Relaxed structures: CrSBr

A uniaxial stress strained CrSBr along [001]. Positive strain is tensile. Indices refer to the conventional cell of the ordered crystal (Pmmn). The atoms and the rest of the lattice relaxed, so that the only stress is the imposed one.

CrSBr (Pmmn), -1.6% uniaxial strain along [001], spin-polarized, relaxed in rev-vdW-DF2 (VASP):
{"group": "Pmmn", "origin": 2, "cell": {"a": 3.529, "b": 4.715, "c": 7.85}, "sites": [["Br", "2a", 0.25, 0.25, 0.355], ["Cr", "2b", 0.25, 0.75, 0.8715], ["S", "2a", 0.25, 0.25, 0.9251]]}

CrSBr (Pmmn), -0.8% uniaxial strain along [001], spin-polarized, relaxed in rev-vdW-DF2 (VASP):
{"group": "Pmmn", "origin": 2, "cell": {"a": 3.525, "b": 4.711, "c": 7.914}, "sites": [["Br", "2a", 0.25, 0.25, 0.353], ["Cr", "2b", 0.25, 0.75, 0.8721], ["S", "2a", 0.25, 0.25, 0.9259]]}

CrSBr (Pmmn), +0.8% uniaxial strain along [001], spin-polarized, relaxed in rev-vdW-DF2 (VASP):
{"group": "Pmmn", "origin": 2, "cell": {"a": 3.519, "b": 4.705, "c": 8.042}, "sites": [["Br", "2a", 0.25, 0.25, 0.3489], ["Cr", "2b", 0.25, 0.75, 0.8733], ["S", "2a", 0.25, 0.25, 0.9274]]}

CrSBr (Pmmn), +1.6% uniaxial strain along [001], spin-polarized, relaxed in rev-vdW-DF2 (VASP):
{"group": "Pmmn", "origin": 2, "cell": {"a": 3.516, "b": 4.702, "c": 8.105}, "sites": [["Br", "2a", 0.25, 0.25, 0.3469], ["Cr", "2b", 0.25, 0.75, 0.874], ["S", "2a", 0.25, 0.25, 0.9282]]}

CrSBr (Pmmn), +1.6% uniaxial strain along [001], other dimensions held, spin-polarized, relaxed in rev-vdW-DF2 (VASP):
{"group": "Pmmn", "origin": 2, "cell": {"a": 3.522, "b": 4.708, "c": 8.105}, "sites": [["Br", "2a", 0.25, 0.25, 0.3465], ["Cr", "2b", 0.25, 0.75, 0.8741], ["S", "2a", 0.25, 0.25, 0.9282]]}
